Relaxed structures: NiAs2

Films of NiAs2 with (010) faces were cut to different thicknesses. Each has the bulk's composition, and bare surfaces. The in-plane lattice was held at the bulk's, and all atoms relaxed.

NiAs2 (Pnnm), relaxed in PBE (CP2K):
{"group": "Pnnm", "cell": {"a": 4.8, "b": 5.855, "c": 3.599}, "sites": [["As", "4g", 0.2059, 0.3685, 0], ["Ni", "2a", 0, 0, 0]]}

The (010) surface of NiAs2 (Pnnm), 5.8 Å film, relaxed in PBEsol (VASP):
6
Lattice="3.534 0 0 0 4.716 0 0 0 17.4037" pbc="T T F"
As 1.767 3.427 6.568
Ni 0 4.639 7.417
As 1.767 1.366 7.838
As 0 3.724 9.565
Ni 1.767 2.281 9.987
As 0 1.069 10.836

The (010) surface of NiAs2 (Pnnm), 5.8 Å film, relaxed in PBE (CP2K):
6
Lattice="3.5992 0 0 0 4.8002 0 0 0 17.4037" pbc="T T F"
As 1.8 3.48 6.522
Ni 0 4.725 7.393
As 1.8 1.395 7.815
As 0 3.795 9.589
Ni 1.8 2.325 10.011
As 0 1.08 10.881

The (010) surface of NiAs2 (Pnnm), 8.6 Å film, relaxed in PBEsol (VASP):
9
Lattice="3.534 0 0 0 4.716 0 0 0 20.2844" pbc="T T F"
As 1.767 3.691 6.508
Ni 0 0.138 7.435
As 1.767 1.616 7.889
As 0 3.723 9.398
Ni 1.767 2.358 10.142
As 0 0.993 10.887
As 1.767 3.101 12.395
Ni 0 4.578 12.849
As 1.767 1.025 13.776

The (010) surface of NiAs2 (Pnnm), 8.6 Å film, relaxed in PBE (CP2K):
9
Lattice="3.5992 0 0 0 4.8002 0 0 0 20.2844" pbc="T T F"
As 1.8 3.747 6.44
Ni 0 0.145 7.381
As 1.8 1.652 7.845
As 0 3.796 9.39
Ni 1.8 2.4 10.142
As 0 1.004 10.895
As 1.8 3.148 12.44
Ni 0 4.655 12.903
As 1.8 1.053 13.844

The (010) surface of NiAs2 (Pnnm), 11.5 Å film, relaxed in PBEsol (VASP):
12
Lattice="3.534 0 0 0 4.716 0 0 0 23.165" pbc="T T F"
As 1.767 3.549 6.497
Ni 0 0.014 7.399
As 1.767 1.484 7.891
As 0 3.617 9.383
Ni 1.767 2.258 10.157
As 0 0.869 10.9
As 1.767 3.227 12.265
Ni 0 4.616 13.008
As 1.767 1.259 13.782
As 0 3.842 15.274
Ni 1.767 2.372 15.766
As 0 1.191 16.668

The (010) surface of NiAs2 (Pnnm), 11.5 Å film, relaxed in PBE (CP2K):
12
Lattice="3.5992 0 0 0 4.8002 0 0 0 23.165" pbc="T T F"
As 1.8 3.598 6.402
Ni 0 0.012 7.321
As 1.8 1.516 7.823
As 0 3.689 9.355
Ni 1.8 2.3 10.132
As 0 0.884 10.886
As 1.8 3.284 12.279
Ni 0 4.701 13.033
As 1.8 1.289 13.81
As 0 3.917 15.343
Ni 1.8 2.413 15.844
As 0 1.198 16.763

The (010) surface of NiAs2 (Pnnm), 14.4 Å film, relaxed in PBEsol (VASP):
15
Lattice="3.534 0 0 0 4.716 0 0 0 26.0457" pbc="T T F"
As 1.767 3.703 6.499
Ni 0 0.161 7.406
As 1.767 1.627 7.885
As 0 3.754 9.379
Ni 1.767 2.396 10.161
As 0 0.999 10.907
As 1.767 3.338 12.273
Ni 0 0 13.023
As 1.767 1.378 13.773
As 0 3.717 15.139
Ni 1.767 2.32 15.884
As 0 0.962 16.667
As 1.767 3.089 18.16
Ni 0 4.555 18.64
As 1.767 1.013 19.547

The (010) surface of NiAs2 (Pnnm), 14.4 Å film, relaxed in PBE (CP2K):
15
Lattice="3.5992 0 0 0 4.8002 0 0 0 26.0457" pbc="T T F"
As 1.8 3.755 6.386
Ni 0 0.165 7.305
As 1.8 1.665 7.797
As 0 3.829 9.326
Ni 1.8 2.442 10.109
As 0 1.016 10.867
As 1.8 3.392 12.267
Ni 0 0 13.023
As 1.8 1.408 13.779
As 0 3.784 15.179
Ni 1.8 2.358 15.936
As 0 0.972 16.72
As 1.8 3.136 18.249
Ni 0 4.636 18.741
As 1.8 1.045 19.66
